Relaxed structures: LiBiV2O7

A uniaxial stress strained LiBiV2O7 along [001]. Positive strain is tensile. Indices refer to the conventional cell of the ordered crystal (C2). The atoms and the rest of the lattice relaxed, so that the only stress is the imposed one.

LiBiV2O7 (C2), -0.8% uniaxial strain along [001], relaxed in PBEsol (VASP):
{"group": "C2", "cell": {"a": 7.13, "b": 8.763, "c": 4.878, "beta": 98.92}, "sites": [["Bi", "2b", 0, 0.7032, 0.5], ["Li", "2b", 0, 0.3264, 0.5], ["O", "2a", 0, 0.967, 0], ["O", "4c", 0.1133, 0.5077, 0.761], ["O", "4c", 0.2214, 0.3426, 0.2577], ["O", "4c", 0.2442, 0.1556, 0.7362], ["V", "4c", 0.2341, 0.9958, 0.9281]]}

LiBiV2O7 (C2), +0.8% uniaxial strain along [001], relaxed in PBEsol (VASP):
{"group": "C2", "cell": {"a": 7.097, "b": 8.706, "c": 4.957, "beta": 99.07}, "sites": [["Bi", "2b", 0, 0.7027, 0.5], ["Li", "2b", 0, 0.3248, 0.5], ["O", "2a", 0, 0.9694, 0], ["O", "4c", 0.1128, 0.5072, 0.763], ["O", "4c", 0.2223, 0.3418, 0.2553], ["O", "4c", 0.2446, 0.1564, 0.737], ["V", "4c", 0.235, 0.9963, 0.9284]]}

LiBiV2O7 (C2), +1.6% uniaxial strain along [001], relaxed in PBEsol (VASP):
{"group": "C2", "cell": {"a": 7.08, "b": 8.682, "c": 4.996, "beta": 99.18}, "sites": [["Bi", "2b", 0, 0.7022, 0.5], ["Li", "2b", 0, 0.324, 0.5], ["O", "2a", 0, 0.9708, 0], ["O", "4c", 0.1125, 0.5068, 0.7642], ["O", "4c", 0.223, 0.3414, 0.2545], ["O", "4c", 0.2448, 0.1568, 0.7372], ["V", "4c", 0.2354, 0.9965, 0.9284]]}

LiBiV2O7 (C2), +1.6% uniaxial strain along [001], other dimensions held, relaxed in PBEsol (VASP):
{"group": "C2", "cell": {"a": 7.116, "b": 8.733, "c": 4.997, "beta": 99.13}, "sites": [["Bi", "2b", 0, 0.7002, 0.5], ["Li", "2b", 0, 0.3262, 0.5], ["O", "2a", 0, 0.9733, 0], ["O", "4c", 0.1133, 0.5058, 0.7638], ["O", "4c", 0.2252, 0.3422, 0.255], ["O", "4c", 0.2471, 0.1558, 0.7388], ["V", "4c", 0.2348, 0.9964, 0.9288]]}
